Relaxed structures: MgLaRu2Ge2

In MgLaRu2Ge2, every Mg atom was replaced by Al, Zn or Ag. Each began in the structure of MgLaRu2Ge2, and the atoms and the lattice relaxed within its symmetry.

MgLaRu2Ge2 (P4mm), relaxed in rev-vdW-DF2 (VASP):
{"group": "P4mm", "cell": {"a": 4.309, "c": 6.437}, "sites": [["Ge", "1a", 0, 0, 0.4755], ["Ge", "1b", 0.5, 0.5, 0.8675], ["La", "1a", 0, 0, 0.9998], ["Mg", "1b", 0.5, 0.5, 0.3676], ["Ru", "2c", 0, 0.5, 0.6611]]}

MgLaRu2Ge2 (P4mm), relaxed in rMS-RPBEl (VASP):
{"group": "P4mm", "cell": {"a": 4.292, "c": 6.477}, "sites": [["Ge", "1a", 0, 0, 0.4803], ["Ge", "1b", 0.5, 0.5, 0.8618], ["La", "1a", 0, 0, 0.0008], ["Mg", "1b", 0.5, 0.5, 0.3678], ["Ru", "2c", 0, 0.5, 0.6609]]}

MgLaRu2Ge2 (P4mm), relaxed in HSE06 (our DFT code):
{"group": "P4mm", "cell": {"a": 4.295, "c": 6.445}, "sites": [["Ge", "1a", 0, 0, 0.4849], ["Ge", "1b", 0.5, 0.5, 0.8579], ["La", "1a", 0, 0, 0.0019], ["Mg", "1b", 0.5, 0.5, 0.3706], ["Ru", "2c", 0, 0.5, 0.6586]]}

AlLaRu2Ge2 (P4mm), unstable to distortion according to a learned potential, relaxed in PBEsol (our DFT code):
{"group": "P4mm", "cell": {"a": 4.261, "c": 6.309}, "sites": [["Al", "1b", 0.5, 0.5, 0.3997], ["Ge", "1a", 0, 0, 0.4617], ["Ge", "1b", 0.5, 0.5, 0.8669], ["La", "1a", 0, 0, 0.0045], ["Ru", "2c", 0, 0.5, 0.6499]]}

AlLaRu2Ge2 (P4mm), unstable to distortion according to a learned potential, relaxed in rev-vdW-DF2 (VASP):
{"group": "P4mm", "cell": {"a": 4.304, "c": 6.371}, "sites": [["Al", "1b", 0.5, 0.5, 0.4033], ["Ge", "1a", 0, 0, 0.4591], ["Ge", "1b", 0.5, 0.5, 0.869], ["La", "1a", 0, 0, 0.0011], ["Ru", "2c", 0, 0.5, 0.65]]}

AlLaRu2Ge2 (P4mm), unstable to distortion according to a learned potential, relaxed in r2SCAN+rVV10 (VASP):
{"group": "P4mm", "cell": {"a": 4.291, "c": 6.36}, "sites": [["Al", "1b", 0.5, 0.5, 0.4069], ["Ge", "1a", 0, 0, 0.4619], ["Ge", "1b", 0.5, 0.5, 0.8631], ["La", "1a", 0, 0, 0.0054], ["Ru", "2c", 0, 0.5, 0.6476]]}

AlLaRu2Ge2 (P4mm), unstable to distortion according to a learned potential, relaxed in HSE06 (our DFT code):
{"group": "P4mm", "cell": {"a": 4.277, "c": 6.354}, "sites": [["Al", "1b", 0.5, 0.5, 0.4054], ["Ge", "1a", 0, 0, 0.4658], ["Ge", "1b", 0.5, 0.5, 0.8601], ["La", "1a", 0, 0, 0.007], ["Ru", "2c", 0, 0.5, 0.6471]]}

ZnLaRu2Ge2 (P4mm), relaxed in PBEsol (our DFT code):
{"group": "P4mm", "cell": {"a": 4.247, "c": 6.269}, "sites": [["Ge", "1a", 0, 0, 0.4733], ["Ge", "1b", 0.5, 0.5, 0.8669], ["La", "1a", 0, 0, 0.0081], ["Ru", "2c", 0, 0.5, 0.6554], ["Zn", "1b", 0.5, 0.5, 0.3732]]}

ZnLaRu2Ge2 (P4mm), relaxed in rev-vdW-DF2 (VASP):
{"group": "P4mm", "cell": {"a": 4.29, "c": 6.317}, "sites": [["Ge", "1a", 0, 0, 0.4734], ["Ge", "1b", 0.5, 0.5, 0.8689], ["La", "1a", 0, 0, 0.0071], ["Ru", "2c", 0, 0.5, 0.6566], ["Zn", "1b", 0.5, 0.5, 0.3699]]}

ZnLaRu2Ge2 (P4mm), relaxed in r2SCAN+rVV10 (VASP):
{"group": "P4mm", "cell": {"a": 4.275, "c": 6.306}, "sites": [["Ge", "1a", 0, 0, 0.4756], ["Ge", "1b", 0.5, 0.5, 0.8635], ["La", "1a", 0, 0, 0.0098], ["Ru", "2c", 0, 0.5, 0.6543], ["Zn", "1b", 0.5, 0.5, 0.375]]}

ZnLaRu2Ge2 (P4mm), relaxed in HSE06 (our DFT code):
{"group": "P4mm", "cell": {"a": 4.275, "c": 6.313}, "sites": [["Ge", "1a", 0, 0, 0.4818], ["Ge", "1b", 0.5, 0.5, 0.8601], ["La", "1a", 0, 0, 0.0096], ["Ru", "2c", 0, 0.5, 0.6548], ["Zn", "1b", 0.5, 0.5, 0.3713]]}

AgLaRu2Ge2 (P4mm), relaxed in PBEsol (our DFT code):
{"group": "P4mm", "cell": {"a": 4.233, "c": 6.31}, "sites": [["Ag", "1b", 0.5, 0.5, 0.3306], ["Ge", "1a", 0, 0, 0.4844], ["Ge", "1b", 0.5, 0.5, 0.8738], ["La", "1a", 0, 0, 0.0123], ["Ru", "2c", 0, 0.5, 0.6657]]}

AgLaRu2Ge2 (P4mm), relaxed in rev-vdW-DF2 (VASP):
{"group": "P4mm", "cell": {"a": 4.274, "c": 6.369}, "sites": [["Ag", "1b", 0.5, 0.5, 0.3293], ["Ge", "1a", 0, 0, 0.4843], ["Ge", "1b", 0.5, 0.5, 0.8742], ["La", "1a", 0, 0, 0.0118], ["Ru", "2c", 0, 0.5, 0.6664]]}

AgLaRu2Ge2 (P4mm), relaxed in rMS-RPBEl (VASP):
{"group": "P4mm", "cell": {"a": 4.257, "c": 6.355}, "sites": [["Ag", "1b", 0.5, 0.5, 0.329], ["Ge", "1a", 0, 0, 0.4877], ["Ge", "1b", 0.5, 0.5, 0.8727], ["La", "1a", 0, 0, 0.0122], ["Ru", "2c", 0, 0.5, 0.6654]]}

AgLaRu2Ge2 (P4mm), relaxed in r2SCAN+rVV10 (VASP):
{"group": "P4mm", "cell": {"a": 4.268, "c": 6.347}, "sites": [["Ag", "1b", 0.5, 0.5, 0.3271], ["Ge", "1a", 0, 0, 0.4893], ["Ge", "1b", 0.5, 0.5, 0.8702], ["La", "1a", 0, 0, 0.0146], ["Ru", "2c", 0, 0.5, 0.6657]]}

AgLaRu2Ge2 (P4mm), relaxed in HSE06 (our DFT code):
{"group": "P4mm", "cell": {"a": 4.267, "c": 6.375}, "sites": [["Ag", "1b", 0.5, 0.5, 0.3285], ["Ge", "1a", 0, 0, 0.4948], ["Ge", "1b", 0.5, 0.5, 0.8657], ["La", "1a", 0, 0, 0.0123], ["Ru", "2c", 0, 0.5, 0.6656]]}

ZnLaRu2Ge2 (P4mm), held on the lattice of MgLaRu2Ge2, relaxed in r2SCAN (our DFT code):
{"group": "P4mm", "cell": {"a": 4.303, "c": 6.467}, "sites": [["Ge", "1a", 0, 0, 0.4757], ["Ge", "1b", 0.5, 0.5, 0.8551], ["La", "1a", 0, 0, 0.0066], ["Ru", "2c", 0, 0.5, 0.6528], ["Zn", "1b", 0.5, 0.5, 0.3897]]}

ZnLaRu2Ge2 (P4mm), held on the lattice of MgLaRu2Ge2, relaxed in PBEsol (our DFT code):
{"group": "P4mm", "cell": {"a": 4.269, "c": 6.408}, "sites": [["Ge", "1a", 0, 0, 0.4735], ["Ge", "1b", 0.5, 0.5, 0.8603], ["La", "1a", 0, 0, 0.0057], ["Ru", "2c", 0, 0.5, 0.6547], ["Zn", "1b", 0.5, 0.5, 0.3836]]}

ZnLaRu2Ge2 (P4mm), held on the lattice of MgLaRu2Ge2, relaxed in rev-vdW-DF2 (VASP):
{"group": "P4mm", "cell": {"a": 4.309, "c": 6.438}, "sites": [["Ge", "1a", 0, 0, 0.4734], ["Ge", "1b", 0.5, 0.5, 0.8634], ["La", "1a", 0, 0, 0.005], ["Ru", "2c", 0, 0.5, 0.656], ["Zn", "1b", 0.5, 0.5, 0.3785]]}

ZnLaRu2Ge2 (P4mm), held on the lattice of MgLaRu2Ge2, relaxed in r2SCAN+rVV10 (VASP):
{"group": "P4mm", "cell": {"a": 4.297, "c": 6.436}, "sites": [["Ge", "1a", 0, 0, 0.4762], ["Ge", "1b", 0.5, 0.5, 0.8575], ["La", "1a", 0, 0, 0.0081], ["Ru", "2c", 0, 0.5, 0.6538], ["Zn", "1b", 0.5, 0.5, 0.3832]]}

ZnLaRu2Ge2 (P4mm), held on the lattice of MgLaRu2Ge2, relaxed in HSE06 (our DFT code):
{"group": "P4mm", "cell": {"a": 4.295, "c": 6.445}, "sites": [["Ge", "1a", 0, 0, 0.4826], ["Ge", "1b", 0.5, 0.5, 0.8543], ["La", "1a", 0, 0, 0.0072], ["Ru", "2c", 0, 0.5, 0.6542], ["Zn", "1b", 0.5, 0.5, 0.38]]}
